Relaxed structures: Hf2ZrS4Se2

A uniaxial stress strained a sheet of Hf2ZrS4Se2 along a shortest lattice vector. Positive strain is tensile. The atoms and the rest of the lattice relaxed, so that the only stress is the imposed one.

A sheet of Hf2ZrS4Se2, relaxed in r2SCAN (VASP):
9
Lattice="3.7025 0 0 -1.8512 9.6002 0 0 0 16.222" pbc="T T F"
Se 0 5.319 6.531
S 1.851 2.151 6.709
S 1.851 8.533 6.682
Zr 1.851 0 8.111
Hf 0 3.166 8.115
Hf 1.851 6.434 8.107
S 0 1.067 9.54
S 0 7.449 9.513
Se 1.851 4.281 9.691

A sheet of Hf2ZrS4Se2, relaxed in PBEsol (Quantum ESPRESSO):
9
Lattice="3.6615 0 0 -1.8307 9.4828 0 0 0 16.222" pbc="T T F"
Se 0 5.253 6.507
S 1.831 2.118 6.694
S 1.831 8.439 6.672
Zr 1.831 0 8.111
Hf 0 3.125 8.115
Hf 1.831 6.358 8.107
S 0 7.364 9.528
S 0 1.043 9.55
Se 1.831 4.23 9.715

A sheet of Hf2ZrS4Se2, relaxed in PBE (GPAW):
9
Lattice="3.7065 0 0 -1.8533 9.603 0 0 0 16.222" pbc="T T F"
Se 0 5.319 6.501
S 1.853 2.145 6.693
S 1.853 8.546 6.67
Zr 1.853 0 8.111
Hf 0 3.166 8.116
Hf 1.853 6.437 8.106
S 0 7.458 9.529
S 0 1.057 9.552
Se 1.853 4.284 9.721

A sheet of Hf2ZrS4Se2, +0.8% uniaxial strain along a shortest lattice vector, relaxed in r2SCAN (VASP):
9
Lattice="3.7322 0 0 -1.8661 9.5855 0 0 0 16.222" pbc="T T F"
Se 0 5.314 6.535
S 1.866 2.153 6.715
S 1.866 8.525 6.688
Zr 1.866 0 8.111
Hf 0 3.161 8.116
Hf 1.866 6.425 8.106
S 0 1.061 9.535
S 0 7.433 9.507
Se 1.866 4.271 9.687

A sheet of Hf2ZrS4Se2, +0.8% uniaxial strain along a shortest lattice vector, relaxed in PBEsol (Quantum ESPRESSO):
9
Lattice="3.6908 0 0 -1.8454 9.4683 0 0 0 16.222" pbc="T T F"
Se 0 5.248 6.512
S 1.845 2.121 6.701
S 1.845 8.432 6.677
Zr 1.845 0 8.111
Hf 0 3.12 8.116
Hf 1.845 6.348 8.106
S 0 1.037 9.545
S 0 7.348 9.521
Se 1.845 4.22 9.71

A sheet of Hf2ZrS4Se2, +1.6% uniaxial strain along a shortest lattice vector, relaxed in r2SCAN (VASP):
9
Lattice="3.7618 0 0 -1.8809 9.5708 0 0 0 16.222" pbc="T T F"
Se 0 5.309 6.54
S 1.881 2.154 6.722
S 1.881 8.517 6.693
Zr 1.881 0 8.111
Hf 0 3.156 8.117
Hf 1.881 6.415 8.105
S 0 1.054 9.529
S 0 7.416 9.5
Se 1.881 4.262 9.682

A sheet of Hf2ZrS4Se2, +1.6% uniaxial strain along a shortest lattice vector, relaxed in PBEsol (Quantum ESPRESSO):
9
Lattice="3.7201 0 0 -1.8601 9.4534 0 0 0 16.222" pbc="T T F"
Se 0 5.243 6.516
S 1.86 2.123 6.708
S 1.86 8.424 6.682
Zr 1.86 0 8.111
Hf 0 3.115 8.118
Hf 1.86 6.339 8.104
S 0 1.029 9.54
S 0 7.331 9.514
Se 1.86 4.21 9.706

A sheet of Hf2ZrS4Se2, +3.2% uniaxial strain along a shortest lattice vector, relaxed in r2SCAN (VASP):
9
Lattice="3.821 0 0 -1.9105 9.541 0 0 0 16.222" pbc="T T F"
Se 0 5.299 6.548
S 1.911 2.157 6.735
S 1.911 8.499 6.703
Zr 1.911 0 8.111
Hf 0 3.145 8.118
Hf 1.911 6.396 8.104
S 0 1.042 9.519
S 0 7.384 9.487
Se 1.911 4.242 9.674

A sheet of Hf2ZrS4Se2, +3.2% uniaxial strain along a shortest lattice vector, relaxed in PBEsol (Quantum ESPRESSO):
9
Lattice="3.7787 0 0 -1.8894 9.4234 0 0 0 16.222" pbc="T T F"
Se 0 5.233 6.524
S 1.889 2.127 6.723
S 1.889 8.408 6.692
Zr 1.889 0 8.111
Hf 0 3.104 8.121
Hf 1.889 6.319 8.101
S 0 1.016 9.53
S 0 7.297 9.5
Se 1.889 4.191 9.698

A sheet of Hf2ZrS4Se2, +3.2% uniaxial strain along a shortest lattice vector, relaxed in PBE (GPAW):
9
Lattice="3.8251 0 0 -1.9126 9.5433 0 0 0 16.222" pbc="T T F"
Se 0 5.298 6.518
S 1.913 2.152 6.721
S 1.913 8.513 6.69
Zr 1.913 0 8.111
Hf 0 3.144 8.121
Hf 1.913 6.399 8.101
S 0 1.03 9.532
S 0 7.392 9.501
Se 1.913 4.245 9.704

A sheet of Hf2ZrS4Se2, +3.2% uniaxial strain along a shortest lattice vector, other dimensions held, relaxed in r2SCAN (VASP):
9
Lattice="3.821 0 0 -1.9105 9.6003 0 0 0 16.222" pbc="T T F"
Se 0 5.329 6.554
S 1.911 2.167 6.74
S 1.911 8.549 6.708
Zr 1.911 0 8.111
Hf 0 3.164 8.119
Hf 1.911 6.436 8.103
S 0 1.052 9.514
S 0 7.433 9.482
Se 1.911 4.272 9.668

A sheet of Hf2ZrS4Se2, +3.2% uniaxial strain along a shortest lattice vector, other dimensions held, relaxed in PBEsol (Quantum ESPRESSO):
9
Lattice="3.7787 0 0 -1.8894 9.4828 0 0 0 16.222" pbc="T T F"
Se 0 5.263 6.531
S 1.889 2.136 6.727
S 1.889 8.457 6.698
Zr 1.889 0 8.111
Hf 0 3.123 8.12
Hf 1.889 6.36 8.102
S 0 1.026 9.524
S 0 7.347 9.495
Se 1.889 4.22 9.692
